Relaxed structures: Mg3Zn4S2Se5

One point defect at a time was put into Mg3Zn4S2Se5: Mg vacancy (next to 1 S and 3 Se); Zn vacancy (site 1 of 4); Zn vacancy (site 3 of 4). The perfect cell has 42 atoms. Its lattice was held, and the atoms relaxed.

A neutral Mg vacancy (next to 1 S and 3 Se) in Mg3Zn4S2Se5 (R3m), 42-atom cell, spin-polarized, relaxed in r2SCAN:
41
Lattice="6.0391 -3.4866 0 6.0391 3.4866 0 2.013 1.1622 23.1483" pbc="T T T"
Zn 4.027 0.001 0.168
Zn 8.051 0.001 0.168
Zn 6.039 3.486 0.168
Se 4.03 0.003 2.631
Se 8.054 0.003 2.63
Se 6.042 3.487 2.63
Zn 2.016 1.164 3.438
Zn 6.042 1.164 3.448
Zn 10.068 1.164 3.438
Se 2.019 1.166 5.89
Se 6.046 1.166 5.905
Se 10.072 1.166 5.89
Zn 6.046 -1.165 6.723
Zn 10.066 -1.155 6.723
Zn 8.065 2.332 6.723
S 6.048 -1.166 9.05
S 10.067 -1.153 9.05
S 8.071 2.335 9.05
Zn 4.05 0.014 9.749
Zn 8.051 0.012 9.759
Zn 6.049 3.48 9.759
Se 4.113 0.05 12.18
Se 7.942 0.072 12.18
Se 6.047 3.355 12.18
Mg 8.041 -2.311 13.166
Mg 10.071 1.146 13.166
S 8.041 -2.328 15.587
S 6.023 1.153 15.559
S 10.056 1.155 15.587
Mg 6.028 -1.122 16.343
Mg 4.056 2.295 16.343
Mg 7.999 2.294 16.331
Se 6.034 -1.169 18.948
Se 10.057 -1.163 18.948
Se 8.05 2.323 18.939
Mg 4.023 -0.002 19.894
Mg 8.044 0.001 19.895
Mg 6.036 3.479 19.895
Se 4.026 0 22.501
Se 8.052 0 22.501
Se 6.039 3.487 22.501

A neutral Mg vacancy (next to 1 S and 3 Se) in Mg3Zn4S2Se5 (R3m), 42-atom cell, spin-polarized, relaxed in PBEsol (doubtful):
41
Lattice="6.0084 -3.469 0 6.0084 3.469 0 2.0028 1.1563 23.0899" pbc="T T T"
Zn 4.007 0.001 0.186
Zn 8.01 0.001 0.185
Zn 6.009 3.468 0.185
Se 4.008 0.001 2.639
Se 8.009 0.001 2.638
Se 6.008 3.466 2.638
Zn 2.002 1.156 3.449
Zn 10.014 1.156 3.449
Zn 6.008 1.156 3.464
Se 2.002 1.156 5.888
Se 6.008 1.156 5.908
Se 10.014 1.156 5.888
Zn 6.008 -1.166 6.732
Zn 10.006 -1.152 6.732
Zn 8.019 2.317 6.732
S 6.008 -1.173 9.041
S 9.999 -1.149 9.041
S 8.024 2.32 9.04
Zn 4.014 0.005 9.76
Zn 8.001 0.005 9.761
Zn 6.008 3.457 9.761
Se 4.234 0.132 12.163
Se 7.78 0.133 12.163
Se 6.008 3.203 12.163
Mg 2.002 1.156 13.064
Mg 10.014 1.156 13.064
S 2.004 1.157 15.498
S 6.009 1.157 15.455
S 10.015 1.157 15.498
Mg 6.009 -1.105 16.255
Mg 4.05 2.288 16.255
Mg 7.968 2.288 16.255
Se 6.009 -1.16 18.871
Se 10.011 -1.154 18.871
Se 8.015 2.315 18.872
Mg 4.011 0.003 19.845
Mg 8.008 0.002 19.845
Mg 6.009 3.465 19.845
Se 4.007 0.001 22.461
Se 8.011 -0.001 22.461
Se 12.016 0 22.461

A neutral Zn vacancy (site 1 of 4) in Mg3Zn4S2Se5 (R3m), 42-atom cell, spin-polarized, relaxed in r2SCAN:
41
Lattice="6.0391 -3.4866 0 6.0391 3.4866 0 2.013 1.1622 23.1483" pbc="T T T"
Zn 8.052 0 0.136
Zn 6.039 3.487 0.136
Se 4.026 0 2.582
Se 8.052 0 2.615
Se 6.039 3.487 2.615
Zn 2.02 1.158 3.377
Zn 6.031 1.158 3.377
Zn 10.065 1.171 3.377
Se 2.02 1.158 5.851
Se 6.032 1.158 5.851
Se 10.065 1.17 5.851
Zn 6.039 -1.162 6.676
Zn 4.026 2.325 6.676
Zn 8.052 2.324 6.676
S 6.041 -1.164 9.012
S 10.065 -1.159 9.012
S 8.05 2.323 9.012
Zn 4.026 0 9.701
Zn 8.052 0 9.706
Zn 6.039 3.486 9.706
Se 4.026 0 12.152
Se 8.052 0 12.157
Se 6.039 3.486 12.157
Mg 2.013 1.162 13.139
Mg 6.038 1.162 13.141
Mg 10.065 1.163 13.139
S 2.014 1.162 15.587
S 6.039 1.162 15.59
S 10.065 1.163 15.587
Mg 6.04 -1.163 16.422
Mg 10.065 -1.161 16.422
Mg 8.053 2.325 16.422
Se 6.039 -1.167 18.988
Se 10.061 -1.16 18.988
Se 8.057 2.327 18.988
Mg 4.034 0.005 19.996
Mg 8.044 0.005 19.996
Mg 6.039 3.478 19.996
Se 4.062 0.021 22.576
Se 8.016 0.021 22.576
Se 6.039 3.445 22.576

A neutral Zn vacancy (site 1 of 4) in Mg3Zn4S2Se5 (R3m), 42-atom cell, spin-polarized, relaxed in PBEsol (doubtful):
41
Lattice="6.0084 -3.469 0 6.0084 3.469 0 2.0028 1.1563 23.0899" pbc="T T T"
Zn 8.012 0.001 0.151
Zn 6.009 3.469 0.151
Se 4.006 0 2.456
Se 8.012 0 2.623
Se 6.009 3.469 2.623
Zn 2.058 1.125 3.361
Zn 5.954 1.125 3.361
Zn 10.014 1.219 3.361
Se 2.008 1.153 5.825
Se 6.003 1.153 5.825
Se 10.014 1.163 5.825
Zn 6.008 -1.156 6.648
Zn 4.006 2.313 6.648
Zn 8.011 2.313 6.648
S 6.01 -1.158 8.974
S 10.014 -1.154 8.974
S 8.009 2.311 8.974
Zn 4.005 0 9.652
Zn 8.011 0 9.656
Zn 6.008 3.469 9.656
Se 4.005 0 12.091
Se 8.011 0 12.095
Se 6.008 3.468 12.095
Mg 2.003 1.156 13.102
Mg 6.007 1.156 13.103
Mg 10.014 1.157 13.102
S 2.003 1.156 15.547
S 6.008 1.156 15.549
S 10.014 1.156 15.547
Mg 6.008 -1.157 16.394
Mg 10.013 -1.156 16.394
Mg 8.012 2.313 16.394
Se 6.009 -1.158 18.957
Se 10.013 -1.155 18.957
Se 8.013 2.314 18.957
Mg 4.009 0.002 19.992
Mg 8.008 0.002 19.992
Mg 6.009 3.465 19.992
Se 4.078 0.042 22.57
Se 7.94 0.042 22.57
Se 6.009 3.387 22.57

A neutral Zn vacancy (site 3 of 4) in Mg3Zn4S2Se5 (R3m), 42-atom cell, spin-polarized, relaxed in r2SCAN:
41
Lattice="6.0391 -3.4866 0 6.0391 3.4866 0 2.013 1.1622 23.1483" pbc="T T T"
Zn 4.026 -0.003 0.214
Zn 8.049 0.002 0.214
Zn 6.042 3.489 0.214
Se 4.026 0 2.665
Se 8.053 0 2.665
Se 6.039 3.487 2.665
Zn 2.019 1.166 3.518
Zn 6.034 1.166 3.518
Zn 10.065 1.156 3.518
Se 10.065 1.132 5.937
Se 2.038 1.177 5.937
Se 6.013 1.178 5.937
Zn 6.039 -1.162 6.686
Zn 8.052 2.324 6.686
S 6.039 -1.162 9.026
S 4.026 2.324 9.016
S 8.052 2.324 9.026
Zn 6.018 3.475 9.65
Zn 4.026 0.024 9.65
Zn 8.073 -0.012 9.65
Se 4.026 0.003 12.128
Se 8.055 -0.002 12.128
Se 6.036 3.485 12.128
Mg 2.013 1.162 13.094
Mg 6.039 1.162 13.094
Mg 10.065 1.162 13.094
S 2.012 1.162 15.557
S 6.04 1.161 15.557
S 10.065 1.163 15.557
Mg 6.039 -1.163 16.37
Mg 4.026 2.325 16.368
Mg 8.052 2.325 16.37
Se 4.027 2.325 18.948
Se 6.039 -1.163 18.95
Se 8.051 2.325 18.95
Mg 4.026 0 19.932
Mg 8.052 0 19.932
Mg 6.039 3.486 19.937
Se 4.026 0 22.52
Se 8.052 0 22.52
Se 6.039 3.487 22.528

A neutral Zn vacancy (site 3 of 4) in Mg3Zn4S2Se5 (R3m), 42-atom cell, spin-polarized, relaxed in PBEsol (doubtful):
41
Lattice="6.0084 -3.469 0 6.0084 3.469 0 2.0028 1.1563 23.0899" pbc="T T T"
Zn 4.006 -0.003 0.238
Zn 8.008 0.002 0.238
Zn 6.012 3.471 0.238
Se 4.006 0.003 2.677
Se 8.014 -0.002 2.677
Se 6.005 3.467 2.677
Zn 2 1.155 3.533
Zn 6.011 1.155 3.533
Zn 10.014 1.159 3.533
Se 10.014 1.076 5.934
Se 2.073 1.197 5.934
Se 5.939 1.196 5.934
Zn 6.008 -1.157 6.661
Zn 8.011 2.313 6.661
S 4.006 2.313 8.92
S 6.009 -1.156 8.985
S 8.011 2.313 8.985
Zn 8.059 -0.027 9.595
Zn 4.006 0.055 9.595
Zn 5.961 3.442 9.595
Se 4.006 -0.001 12.06
Se 8.011 0.001 12.06
Se 6.009 3.47 12.06
Mg 2.006 1.158 13.046
Mg 6.005 1.158 13.046
Mg 10.014 1.153 13.046
S 2.003 1.156 15.508
S 6.009 1.156 15.509
S 10.014 1.157 15.509
Mg 6.008 -1.157 16.324
Mg 4.006 2.313 16.324
Mg 8.011 2.313 16.324
Se 6.008 -1.158 18.906
Se 4.006 2.313 18.905
Se 8.01 2.313 18.906
Mg 4.005 0 19.905
Mg 8.011 0 19.905
Mg 6.008 3.469 19.911
Se 4.006 0 22.495
Se 8.011 0 22.495
Se 6.009 3.469 22.503
